Relaxed structures: TaPdTe2

Sheets with different numbers of (100) layers were taken from layered TaPdTe2, stacked as in the bulk. Indices refer to the conventional cell of the ordered crystal (P21/c). Each sheet stands free in vacuum, and its atoms and in-plane lattice relaxed.

TaPdTe2 (P21/c), relaxed in rVV10:
{"group": "P2_1/c", "cell": {"a": 8.479, "b": 6.403, "c": 8.48, "beta": 118.52}, "sites": [["Pd", "4e", 0.1296, 0.1458, 0.0589], ["Ta", "4e", 0.0201, 0.519, 0.8042], ["Te", "4e", 0.2273, 0.7244, 0.1394], ["Te", "4e", 0.331, 0.2366, 0.4099]]}

A sheet of TaPdTe2 (P21/c), 1 layer, relaxed in r2SCAN+D3(BJ):
16
Lattice="8.2965 0 0 0 6.3818 0 0 0 17.9387" pbc="T T F"
Te 2.055 4.701 6.566
Te 6.204 4.871 6.566
Te 3.871 1.457 7.31
Te 8.019 1.734 7.31
Pd 4.171 4.118 8.039
Pd 0.023 5.454 8.039
Ta 5.821 0.129 8.806
Ta 1.672 3.062 8.806
Ta 6.624 3.32 9.133
Ta 2.476 6.253 9.133
Pd 8.274 0.927 9.9
Pd 4.126 2.263 9.9
Te 0.278 4.648 10.629
Te 4.426 4.925 10.629
Te 2.093 1.51 11.372
Te 6.241 1.681 11.372

A sheet of TaPdTe2 (P21/c), 1 layer, relaxed in rVV10:
16
Lattice="8.4331 0 0 0 6.4154 0 0 0 17.9387" pbc="T T F"
Te 2.084 4.712 6.505
Te 6.3 4.911 6.505
Te 3.929 1.442 7.259
Te 8.146 1.766 7.259
Pd 4.239 4.151 8.02
Pd 0.022 5.473 8.02
Ta 5.936 0.135 8.81
Ta 1.719 3.073 8.81
Ta 6.714 3.342 9.129
Ta 2.498 6.281 9.129
Pd 8.411 0.943 9.919
Pd 4.194 2.265 9.919
Te 0.287 4.649 10.679
Te 4.504 4.974 10.679
Te 2.133 1.504 11.433
Te 6.349 1.704 11.433

A sheet of TaPdTe2 (P21/c), 2 layers, relaxed in r2SCAN+D3(BJ):
32
Lattice="8.3106 0 0 0 6.3603 0 0 0 25.4116" pbc="T T F"
Te 2.071 4.688 6.627
Te 6.226 4.853 6.627
Te 3.903 1.45 7.366
Te 8.059 1.73 7.366
Pd 4.189 4.099 8.096
Pd 0.034 5.441 8.096
Ta 5.849 0.125 8.874
Ta 1.694 3.055 8.874
Ta 6.641 3.302 9.183
Ta 2.485 6.238 9.183
Pd 8.3 0.923 9.976
Pd 4.145 2.257 9.976
Te 0.275 4.633 10.679
Te 4.43 4.908 10.679
Te 2.107 1.511 11.435
Te 6.262 1.669 11.435
Te 6.41 4.692 13.977
Te 2.255 4.849 13.977
Te 8.242 1.453 14.733
Te 4.086 1.728 14.733
Pd 0.216 4.103 15.436
Pd 4.372 5.438 15.436
Ta 1.876 0.122 16.228
Ta 6.031 3.058 16.228
Ta 2.667 3.305 16.538
Ta 6.822 6.235 16.538
Pd 4.328 0.919 17.315
Pd 0.172 2.261 17.315
Te 4.613 4.631 18.045
Te 0.458 4.91 18.045
Te 6.445 1.508 18.785
Te 2.29 1.673 18.785

A sheet of TaPdTe2 (P21/c), 2 layers, relaxed in rVV10:
32
Lattice="8.4559 0 0 0 6.4052 0 0 0 25.4116" pbc="T T F"
Te 2.103 4.707 6.512
Te 6.331 4.901 6.512
Te 3.968 1.438 7.263
Te 8.196 1.765 7.263
Pd 4.262 4.136 8.022
Pd 0.034 5.471 8.022
Ta 5.97 0.13 8.819
Ta 1.742 3.073 8.819
Ta 6.734 3.324 9.124
Ta 2.506 6.284 9.124
Pd 8.44 0.94 9.94
Pd 4.212 2.263 9.94
Te 0.279 4.641 10.669
Te 4.507 4.967 10.669
Te 2.143 1.508 11.446
Te 6.371 1.695 11.446
Te 6.522 4.71 13.966
Te 2.294 4.897 13.966
Te 8.386 1.438 14.743
Te 4.158 1.764 14.743
Pd 0.225 4.143 15.472
Pd 4.453 5.465 15.472
Ta 1.932 0.122 16.288
Ta 6.16 3.081 16.288
Ta 2.696 3.332 16.593
Ta 6.924 6.276 16.593
Pd 4.404 0.934 17.39
Pd 0.176 2.269 17.39
Te 4.697 4.64 18.148
Te 0.469 4.968 18.148
Te 6.563 1.504 18.9
Te 2.335 1.698 18.9
